Magnetic moments of Mn2SO6 (P42/mnm)

The starting structure is that of Fe2TeO6 (P42/mnm), with Fe replaced by Mn, and Te replaced by S.

VASP relaxed the atoms and the lattice in PBE+U, with PBE PAW potentials (O, S, Mn_pv), a 520 eV cutoff, Gaussian smearing of 0.05 eV, U = 3.9 eV on Mn d and 5×5×3 k-points along the computed cell's own vectors. r2SCAN was run once at that geometry, with no U, from the same starting spins. The spins are collinear and spin–orbit coupling is left out, so no moment has an orbital part. An atom's moment is the part within a sphere round it, so the atoms' moments needn't add up to the cell's. In a test, such moments on V to Ni lay typically 0.2 to 0.4 μB from measured ordered moments. In a test, a search of spin orders like the one below ended with antiparallel spins for three in four known antiferromagnets, and with parallel ones for seven in eight ferromagnets.

Computing times, on virtual CPUs of a shared server
Method | k-points | Work | Runs | Total CPU time
PBE+U (VASP) | 5×5×3 | 1 cell of 18 atoms, relaxed | 7 | 27 min
r2SCAN (VASP) | 5×5×3 | 1 cell of 18 atoms, fixed geometry | 1 | 10 min
A total includes any relaxation, mostly from another method's geometry, and further runs for band edges, spin states, other properties or references, whose cells and meshes can differ.

A machine-learned potential finds that the relaxed structure, once disturbed, distorts and gains about 65 meV per atom or more. The PBE+U formation energy is against the pure elements, each relaxed by the same method but with no U on Mn. It includes the fitted corrections of Wang et al. (2021) that the Materials Project uses: −0.687 eV for each O and −1.668 eV for each Mn. In a test on known compounds, such values lay typically 0.05 eV per atom from measured enthalpies, and over 0.18 in one case of ten. It doesn't show whether the crystal is stable against other compounds.

The crystal is tetragonal (P42/mnm). Its 18-atom cell in JSON:
{"lattice_angstrom": [[4.6502, 0.0, 0.0], [0.0, 4.6502, 0.0], [0.0, 0.0, 8.3178]], "species": ["O", "O", "O", "O", "O", "O", "O", "O", "O", "O", "O", "O", "S", "S", "Mn", "Mn", "Mn", "Mn"], "fractional": [[0.1702, 0.1702, 0.6427], [0.8298, 0.8298, 0.6427], [0.1702, 0.1702, 0.3573], [0.6702, 0.3298, 0.1427], [0.3298, 0.6702, 0.1427], [0.3298, 0.6702, 0.8573], [0.7857, 0.7857, 0.0], [0.7143, 0.2857, 0.5], [0.2857, 0.7143, 0.5], [0.6702, 0.3298, 0.8573], [0.8298, 0.8298, 0.3573], [0.2143, 0.2143, 0.0], [0.5, 0.5, 0.0], [0.0, 0.0, 0.5], [0.5, 0.5, 0.3337], [0.0, 0.0, 0.8337], [0.5, 0.5, 0.6663], [0.0, 0.0, 0.1663]]}

Spin moments in μB, in the same order of atoms:
PBE+U: −0.07 −0.07 0.07 −0.07 −0.07 0.07 0.00 0.00 0.00 0.07 0.07 0.00 0.00 0.00 3.84 3.84 −3.84 −3.84
r2SCAN: −0.06 −0.06 0.06 −0.06 −0.06 0.06 0.00 0.00 0.00 0.06 0.06 0.00 0.00 0.00 3.68 3.68 −3.68 −3.68

Property | Method and value
Net spin moment of the 18-atom cell | PBE+U gives 0.00 μB, r2SCAN gives 0.00 μB
Formation energy | PBE+U gives −1.576 eV/atom
Volume | PBE+U gives 9.99 Å³ per atom

In PBE+U the state given has antiparallel spins that cancel, and a gap at the computed k-points. Its spins started with sizes of 5 μB on Mn. The crystal was first relaxed from a start with parallel spins, and two other patterns of signs were then tried at that geometry. The lower lay 6 meV per atom of Mn below the first state, so it was relaxed in its turn and is the one given. The first had parallel spins, with a net moment of 16.00 μB for this cell. So small a difference leaves the true order open. The relaxation kept the symmetry of the atoms and their starting spins. Any distortions of under 0.02 Å were then averaged out.